Relaxed structures: TaCo3

In TaCo3, every Co atom was replaced by Mo, Ru or Ir. Each began in the structure of TaCo3, and the atoms and the lattice relaxed within its symmetry.

TaMo3 (Pm-3m), unstable to distortion according to a learned potential, relaxed in PBE (VASP):
{"group": "Pm-3m", "cell": {"a": 4.06}, "sites": [["Mo", "3c", 0, 0.5, 0.5], ["Ta", "1a", 0, 0, 0]]}

TaRu3 (Pm-3m), held on the lattice of TaCo3, relaxed in PBE (VASP):
{"group": "Pm-3m", "cell": {"a": 3.633}, "sites": [["Ru", "3c", 0, 0.5, 0.5], ["Ta", "1a", 0, 0, 0]]}

TaRu3 (Pm-3m), held on the lattice of TaCo3, relaxed in r2SCAN (VASP):
{"group": "Pm-3m", "cell": {"a": 3.603}, "sites": [["Ru", "3c", 0, 0.5, 0.5], ["Ta", "1a", 0, 0, 0]]}
